Relaxed structures: Pb4Sn2S3Se3

In Pb4Sn2S3Se3, one Sn atom in 4 (next to 4 S and 2 Se) was replaced by Ga or Bi. All runs used one cell of 24 atoms, in which the atoms and the lattice relaxed.

Pb4Sn2S3Se3 (Pmm2), relaxed in r2SCAN (our DFT code):
{"group": "Pmm2", "cell": {"a": 4.253, "b": 6.025, "c": 12.827}, "sites": [["Pb", "1b", 0, 0.5, 0.1661], ["Pb", "1b", 0, 0.5, 0.8253], ["Pb", "1c", 0.5, 0, 0.3202], ["Pb", "1c", 0.5, 0, 0.6685], ["S", "1a", 0, 0, 0.1647], ["S", "1a", 0, 0, 0.8458], ["S", "1d", 0.5, 0.5, 0.6644], ["Se", "1a", 0, 0, 0.5055], ["Se", "1d", 0.5, 0.5, 0.3425], ["Se", "1d", 0.5, 0.5, 0.9981], ["Sn", "1b", 0, 0.5, 0.5055], ["Sn", "1c", 0.5, 0, 0.9935]]}

Pb4Sn2S3Se3 (Pmm2), relaxed in PBEsol (our DFT code):
{"group": "Pmm2", "cell": {"a": 4.203, "b": 5.954, "c": 12.634}, "sites": [["Pb", "1a", 0, 0, 0.3244], ["Pb", "1a", 0, 0, 0.673], ["Pb", "1d", 0.5, 0.5, 0.1677], ["Pb", "1d", 0.5, 0.5, 0.8264], ["S", "1b", 0, 0.5, 0.6628], ["S", "1c", 0.5, 0, 0.1592], ["S", "1c", 0.5, 0, 0.841], ["Se", "1b", 0, 0.5, 0.3413], ["Se", "1b", 0, 0.5, 0.9974], ["Se", "1c", 0.5, 0, 0.5014], ["Sn", "1a", 0, 0, 0.9983], ["Sn", "1d", 0.5, 0.5, 0.5071]]}

Pb4Sn2S3Se3 (Pmm2), relaxed in BEEF-vdW (VASP):
{"group": "Pmm2", "cell": {"a": 4.315, "b": 6.123, "c": 13.118}, "sites": [["Pb", "1a", 0, 0, 0.3176], ["Pb", "1a", 0, 0, 0.6655], ["Pb", "1d", 0.5, 0.5, 0.1627], ["Pb", "1d", 0.5, 0.5, 0.8226], ["S", "1b", 0, 0.5, 0.6706], ["S", "1c", 0.5, 0, 0.1685], ["S", "1c", 0.5, 0, 0.8471], ["Se", "1b", 0, 0.5, 0.0016], ["Se", "1b", 0, 0.5, 0.3453], ["Se", "1c", 0.5, 0, 0.5071], ["Sn", "1a", 0, 0, 0.9896], ["Sn", "1d", 0.5, 0.5, 0.5018]]}

Pb4Sn2S3Se3 (Pmm2), relaxed in r2SCAN+SOC (our DFT code):
{"group": "Pmm2", "cell": {"a": 4.232, "b": 6.013, "c": 12.869}, "sites": [["Pb", "1b", 0, 0.5, 0.164], ["Pb", "1b", 0, 0.5, 0.8234], ["Pb", "1c", 0.5, 0, 0.3169], ["Pb", "1c", 0.5, 0, 0.6656], ["S", "1a", 0, 0, 0.1665], ["S", "1a", 0, 0, 0.8499], ["S", "1d", 0.5, 0.5, 0.6656], ["Se", "1a", 0, 0, 0.5074], ["Se", "1d", 0.5, 0.5, 0.3456], ["Se", "1d", 0.5, 0.5, 0.9997], ["Sn", "1b", 0, 0.5, 0.5039], ["Sn", "1c", 0.5, 0, 0.9913]]}

Pb4Sn2S3Se3 (Pmm2), relaxed in HSE06 (our DFT code):
{"group": "Pmm2", "cell": {"a": 4.248, "b": 6.019, "c": 12.841}, "sites": [["Pb", "1a", 0, 0, 0.3188], ["Pb", "1a", 0, 0, 0.6666], ["Pb", "1d", 0.5, 0.5, 0.1651], ["Pb", "1d", 0.5, 0.5, 0.8249], ["S", "1b", 0, 0.5, 0.6665], ["S", "1c", 0.5, 0, 0.1667], ["S", "1c", 0.5, 0, 0.8464], ["Se", "1b", 0, 0.5, 0.3431], ["Se", "1b", 0, 0.5, 0.9993], ["Se", "1c", 0.5, 0, 0.5062], ["Sn", "1a", 0, 0, 0.9918], ["Sn", "1d", 0.5, 0.5, 0.5047]]}

Pb4Sn2S3Se3 (Pmm2), relaxed in rev-vdW-DF2 (CP2K):
{"group": "Pmm2", "cell": {"a": 4.309, "b": 6.102, "c": 12.949}, "sites": [["Pb", "1a", 0, 0, 0.3236], ["Pb", "1a", 0, 0, 0.671], ["Pb", "1d", 0.5, 0.5, 0.1666], ["Pb", "1d", 0.5, 0.5, 0.8264], ["S", "1b", 0, 0.5, 0.6647], ["S", "1c", 0.5, 0, 0.162], ["S", "1c", 0.5, 0, 0.8414], ["Se", "1b", 0, 0.5, 0.3408], ["Se", "1b", 0, 0.5, 0.998], ["Se", "1c", 0.5, 0, 0.5026], ["Sn", "1a", 0, 0, 0.9967], ["Sn", "1d", 0.5, 0.5, 0.5062]]}

Ga substituting for Sn (next to 4 S and 2 Se) in Pb4Sn2S3Se3 (Pmm2), 1 in 4, relaxed in r2SCAN (our DFT code) (doubtful):
24
Lattice="-4.2878 5.9577 0 -4.2878 -5.9577 0 4.2878 0 12.7369" pbc="T T T"
Sn -4.288 0 0.18
Pb -2.144 -2.979 2.118
S -6.258 0 2.058
S -2.318 0 2.058
Pb -2.144 2.979 2.118
Pb -4.288 0 4.129
Pb 0 0 4.137
Se -4.288 -2.984 4.372
Se -4.288 2.984 4.372
Se -2.037 0 6.403
Se 2.037 0 6.403
Sn -2.144 -2.979 6.453
Sn -2.144 2.979 6.453
S 0 -2.972 8.456
S 0 2.972 8.456
Pb -4.288 0 8.566
Pb 0 0 8.571
Pb -2.144 -2.979 10.538
Pb -2.144 2.979 10.538
S -2.335 0 10.719
S 2.335 0 10.719
Ga -4.288 0 12.31
Se 0 -3.106 12.725
Se 0 3.106 12.725

Ga substituting for Sn (next to 4 S and 2 Se) in Pb4Sn2S3Se3 (Pmm2), 1 in 4, relaxed in PBEsol (our DFT code):
24
Lattice="-4.1883 5.885 0 -4.1883 -5.885 0 4.1883 0 12.5982" pbc="T T T"
S -6.261 0 1.987
S -2.115 0 1.987
Pb -2.094 -2.943 2.107
Pb -2.094 2.943 2.107
Pb -4.188 0 4.015
Pb 0 0 4.008
Se -4.188 -2.942 4.33
Se -4.188 2.942 4.33
Se -2.069 0 6.342
Se 2.069 0 6.342
Sn -2.094 -2.943 6.393
Sn -2.094 2.943 6.393
S 0 -2.938 8.355
S 0 2.938 8.355
Pb -4.188 0 8.474
Pb 0 0 8.495
Pb -2.094 -2.943 10.42
Pb -2.094 2.943 10.42
S -2.16 0 10.679
S 2.16 0 10.679
Ga -4.188 0 12.417
Se 0 -3.033 12.578
Sn 0 0 12.586
Se 0 3.033 12.578

Ga substituting for Sn (next to 4 S and 2 Se) in Pb4Sn2S3Se3 (Pmm2), 1 in 4, relaxed in BEEF-vdW (VASP):
24
Lattice="-4.3454 6.0566 0 -4.3454 -6.0566 0 4.3454 0 12.9711" pbc="T T T"
Sn -4.345 0 0.194
S -6.355 0 2.101
S -2.336 0 2.101
Pb -2.173 -3.028 2.159
Pb -2.173 3.028 2.159
Pb -4.345 0 4.199
Pb 0 0 4.233
Se -4.345 -3.035 4.438
Se -4.345 3.035 4.438
Se -2.083 0 6.515
Se 2.083 0 6.515
Sn -2.173 -3.028 6.574
Sn -2.173 3.028 6.574
S 0 -3.022 8.618
S 0 3.022 8.618
Pb -4.345 0 8.744
Pb 0 0 8.736
Pb -2.173 -3.028 10.726
Pb -2.173 3.028 10.726
S -2.32 0 10.884
S 2.32 0 10.884
Ga -4.345 0 12.581
Se 0 -3.1 12.954
Se 0 3.1 12.954

Ga substituting for Sn (next to 4 S and 2 Se) in Pb4Sn2S3Se3 (Pmm2), 1 in 4, relaxed in r2SCAN+SOC (our DFT code):
24
Lattice="-4.2719 5.953 0 -4.2719 -5.953 0 4.2719 0 12.7404" pbc="T T T"
Sn -4.272 0 0.171
S -6.237 0 2.046
S -2.307 0 2.046
Pb -2.136 -2.976 2.123
Pb -2.136 2.976 2.123
Pb -4.272 0 4.098
Pb 0 0 4.152
Se -4.272 -2.978 4.378
Se -4.272 2.978 4.378
Se -2.029 0 6.414
Se 2.029 0 6.414
Sn -2.136 -2.976 6.462
Sn -2.136 2.976 6.462
S 0 -2.973 8.449
S 0 2.973 8.449
Pb 0 0 8.55
Pb -4.272 0 8.566
Pb -2.136 -2.976 10.546
Pb -2.136 2.976 10.546
S -2.34 0 10.75
S 2.34 0 10.75
Ga -4.272 0 12.29
Se 0 -3.133 12.73
Se 0 3.133 12.73

Ga substituting for Sn (next to 4 S and 2 Se) in Pb4Sn2S3Se3 (Pmm2), 1 in 4, relaxed in HSE06 (our DFT code):
24
Lattice="-4.2872 5.9532 0 -4.2872 -5.9532 0 4.2872 0 12.768" pbc="T T T"
Sn -4.287 0 0.216
Pb -2.144 -2.977 2.126
S -6.242 0 2.062
S -2.332 0 2.062
Pb -2.144 2.977 2.126
Pb -4.287 0 4.136
Pb 0 0 4.188
Se -4.287 -2.979 4.379
Se -4.287 2.979 4.379
Se -2.032 0 6.41
Se 2.032 0 6.41
Sn -2.144 -2.977 6.471
Sn -2.144 2.977 6.471
S 0 -2.966 8.493
S 0 2.966 8.493
Pb -4.287 0 8.591
Pb 0 0 8.563
Pb -2.144 -2.977 10.567
Pb -2.144 2.977 10.567
S -2.349 0 10.727
S 2.349 0 10.727
Ga -4.287 0 12.29
Se 0 -3.161 12.765
Se 0 3.161 12.765

Ga substituting for Sn (next to 4 S and 2 Se) in Pb4Sn2S3Se3 (Pmm2), 1 in 4, relaxed in rev-vdW-DF2 (CP2K):
24
Lattice="-4.2961 6.0299 0 -4.2961 -6.0299 0 4.2961 0 12.9193" pbc="T T T"
Pb -2.148 -3.015 2.147
S -6.394 0 2.086
S -2.199 0 2.086
Pb -2.148 3.015 2.147
Pb -4.296 0 4.128
Pb 0 0 4.108
Se -4.296 -3.018 4.433
Se -4.296 3.018 4.433
Sn -2.148 -3.015 6.544
Se -2.112 0 6.52
Se 2.112 0 6.52
Sn -2.148 3.015 6.544
S 0 -3.012 8.593
S 0 3.012 8.593
Pb -4.296 0 8.666
Pb 0 0 8.692
Pb -2.148 -3.015 10.686
Pb -2.148 3.015 10.686
S -2.223 0 10.939
S 2.223 0 10.939
Ga -4.296 0 12.652
Se 0 -3.111 12.906
Sn 0 0 12.918
Se 0 3.111 12.906

Bi substituting for Sn (next to 4 S and 2 Se) in Pb4Sn2S3Se3 (Pmm2), 1 in 4, relaxed in r2SCAN (our DFT code):
24
Lattice="-4.3093 6.0295 0 -4.3093 -6.0295 0 4.3093 0 12.6569" pbc="T T T"
S -6.51 0 1.988
S -2.108 0 1.988
Pb -2.155 -3.015 2.135
Pb -2.155 3.015 2.135
Pb -4.309 0 4.134
Pb 0 0 4.103
Se -4.309 -3.009 4.321
Se -4.309 3.009 4.321
Sn -2.155 -3.015 6.418
Se -2.159 0 6.358
Se 2.159 0 6.358
Sn -2.155 3.015 6.418
S 0 -3.009 8.386
S 0 3.009 8.386
Pb -4.309 0 8.502
Pb 0 0 8.469
Pb -2.155 -3.015 10.441
Pb -2.155 3.015 10.441
S -2.183 0 10.696
S 2.183 0 10.696
Se 0 -3.021 12.623
Bi -4.309 0 12.635
Sn 0 0 12.619
Se 0 3.021 12.623

Bi substituting for Sn (next to 4 S and 2 Se) in Pb4Sn2S3Se3 (Pmm2), 1 in 4, relaxed in PBEsol (our DFT code):
24
Lattice="-4.2545 5.9568 0 -4.2545 -5.9568 0 4.2545 0 12.5117" pbc="T T T"
S -6.407 0 1.95
S -2.102 0 1.95
Pb -2.127 -2.978 2.117
Pb -2.127 2.978 2.117
Pb -4.254 0 4.091
Pb 0 0 4.07
Se -4.254 -2.975 4.277
Se -4.254 2.975 4.277
Sn -2.127 -2.978 6.35
Se -2.127 0 6.269
Se 2.127 0 6.269
Sn -2.127 2.978 6.35
S 0 -2.973 8.284
S 0 2.973 8.284
Pb -4.254 0 8.422
Pb 0 0 8.403
Pb -2.127 -2.978 10.319
Pb -2.127 2.978 10.319
S -2.15 0 10.548
S 2.15 0 10.548
Se 0 -2.979 12.477
Bi -4.254 0 12.498
Sn 0 0 12.497
Se 0 2.979 12.477

Bi substituting for Sn (next to 4 S and 2 Se) in Pb4Sn2S3Se3 (Pmm2), 1 in 4, relaxed in BEEF-vdW (VASP):
24
Lattice="-4.371 6.1253 0 -4.371 -6.1253 0 4.371 0 12.873" pbc="T T T"
Sn -4.371 0 -0.001
S -6.591 0 2.008
S -2.151 0 2.008
Pb -2.186 -3.063 2.17
Pb -2.186 3.063 2.17
Pb -4.371 0 4.217
Pb 0 0 4.181
Se -4.371 -3.057 4.382
Se -4.371 3.057 4.382
Sn -2.186 -3.063 6.534
Se -2.178 0 6.458
Se 2.178 0 6.458
Sn -2.186 3.063 6.534
S 0 -3.054 8.539
S 0 3.054 8.539
Pb 0 0 8.619
Pb -4.371 0 8.662
Pb -2.186 -3.063 10.624
Pb -2.186 3.063 10.624
S -2.246 0 10.864
S 2.246 0 10.864
Se 0 -3.081 12.837
Bi -4.371 0 12.841
Se 0 3.081 12.837

Bi substituting for Sn (next to 4 S and 2 Se) in Pb4Sn2S3Se3 (Pmm2), 1 in 4, relaxed in r2SCAN+SOC (our DFT code):
24
Lattice="-4.265 6.0273 0 -4.265 -6.0273 0 4.265 0 12.8053" pbc="T T T"
Se -4.265 -2.979 0
Se -4.265 2.979 0
Pb -2.132 -3.014 2.129
S -6.459 0 2.104
S -2.07 0 2.104
Pb -2.132 3.014 2.129
Pb -4.265 0 4.098
Pb 0 0 4.105
Se -4.265 -3.011 4.417
Se -4.265 3.011 4.417
Sn -2.132 -3.014 6.461
Se -6.368 0 6.471
Se -2.162 0 6.471
Sn -2.132 3.014 6.461
S 0 -3.016 8.518
Pb -4.265 0 8.527
Pb 0 0 8.544
S 0 3.016 8.518
Pb -2.132 -3.014 10.537
Pb -2.132 3.014 10.537
S -2.069 0 10.839
S 2.069 0 10.839
Sn 0 0 12.667
Bi -4.265 0 12.77

Bi substituting for Sn (next to 4 S and 2 Se) in Pb4Sn2S3Se3 (Pmm2), 1 in 4, relaxed in HSE06 (our DFT code):
24
Lattice="-4.3005 6.02 0 -4.3005 -6.02 0 4.3005 0 12.6651" pbc="T T T"
S -6.512 0 2.003
S -2.089 0 2.003
Pb -2.15 -3.01 2.139
Pb -2.15 3.01 2.139
Pb -4.301 0 4.127
Pb 0 0 4.096
Se -4.301 -3.005 4.315
Se -4.301 3.005 4.315
Sn -2.15 -3.01 6.422
Se -2.16 0 6.369
Se 2.16 0 6.369
Sn -2.15 3.01 6.422
S 0 -3.006 8.394
S 0 3.006 8.394
Pb -4.301 0 8.495
Pb 0 0 8.468
Pb -2.15 -3.01 10.448
Pb -2.15 3.01 10.448
S -2.17 0 10.719
S 2.17 0 10.719
Se 0 -3.035 12.628
Bi -4.301 0 12.643
Sn 0 0 12.606
Se 0 3.035 12.628

Bi substituting for Sn (next to 4 S and 2 Se) in Pb4Sn2S3Se3 (Pmm2), 1 in 4, relaxed in rev-vdW-DF2 (CP2K):
24
Lattice="-4.3557 6.1032 0 -4.3557 -6.1032 0 4.3557 0 12.8293" pbc="T T T"
S -6.575 0 2.002
S -2.137 0 2.002
Pb -2.178 -3.052 2.162
Pb -2.178 3.052 2.162
Pb -4.356 0 4.202
Pb 0 0 4.178
Se -4.356 -3.046 4.37
Se -4.356 3.046 4.37
Se -2.177 0 6.431
Se 2.177 0 6.431
Sn -2.178 -3.052 6.505
Sn -2.178 3.052 6.505
S 0 -3.044 8.509
S 0 3.044 8.509
Pb -4.356 0 8.629
Pb 0 0 8.605
Pb -2.178 -3.052 10.59
Pb -2.178 3.052 10.59
S -2.218 0 10.819
S 2.218 0 10.819
Se 0 -3.068 12.795
Bi -4.356 0 12.815
Sn 0 0 12.815
Se 0 3.068 12.795
